Orthorhombic InAg2Sb from first principles

This crystal was derived from InAu2Sb (Pmmm) by replacing Au by Ag.

Method
PBEsol: plane-wave DFT (VASP), gave the structure
HSE06: hybrid DFT (VASP), at the PBEsol geometry
SevenNet-l3i5: machine-learned potential, relaxed for itself

Computing times, on virtual CPUs of a shared Intel Xeon server
Method | k-points | One run
PBEsol (VASP) | 9×9×6 | not given
r2SCAN (GPAW) | 9×9×6 | 2.7 min on 6 CPUs
OFR2 (VASP) | 9×9×6 | not given
HSE06 (VASP) | 10×10×6 | not given
SevenNet-l3i5 | n/a | under 1 s on 1 CPU
One run is the wall time to compute the 4-atom cell from scratch, at fixed geometry with those k-points, plus any analysis of its bands, orbitals and charges, which differs between methods. HSE06 (VASP) takes its exact exchange from every second k-point along each axis.

The cell's proportions changed by 50% as it relaxed. A machine-learned potential finds that this structure, once disturbed, distorts and gains at least 70 meV per atom. The Fermi velocity is from interpolated bands, which at times puts it 10 to 20% too low. HSE06 tends to make a metal's bands too wide and its moments too large, so a GGA is often nearer to measurement. The density of states is a broadened average over interpolated bands, and can be 20% or more from the value at the Fermi level itself.

Structure
data_InAg2Sb
_symmetry_space_group_name_H-M 'Pmmm'
_symmetry_Int_Tables_number 47
_cell_length_a 3.171
_cell_length_b 4.828
_cell_length_c 5.812
_cell_angle_alpha 90
_cell_angle_beta 90
_cell_angle_gamma 90
loop_
_atom_site_label
_atom_site_fract_x
_atom_site_fract_y
_atom_site_fract_z
In1 0 0 0.5
Sb1 0.5 0.5 0
Ag1 0 0 0
Ag2 0.5 0.5 0.5

Properties
Property | Method and value
Formation energy (eV/atom) | PBEsol gives 0.133, SevenNet-l3i5 gives 0.076
Volume per atom (Å³) | PBEsol gives 22.25, SevenNet-l3i5 gives 23.28
Density of states at E_F (states/eV per atom) | PBEsol gives 0.36, HSE06 gives 0.34
Highest phonon at Γ (cm⁻¹) | PBEsol gives 148, SevenNet-l3i5 gives 132
Mean Fermi velocity (10⁵ m/s) | PBEsol gives 8.4, HSE06 gives 9.7

It has no band gap in PBEsol. It has none in HSE06 either. With 12×12×8 k-points in place of 9×9×6, PBEsol gives a mean Fermi velocity of 9.1 × 10⁵ m/s.

Stability
At 0 K, PBEsol finds it unstable, with imaginary vibration at the zone centre (down to 41i cm⁻¹). In PBEsol it is unstable against its elements.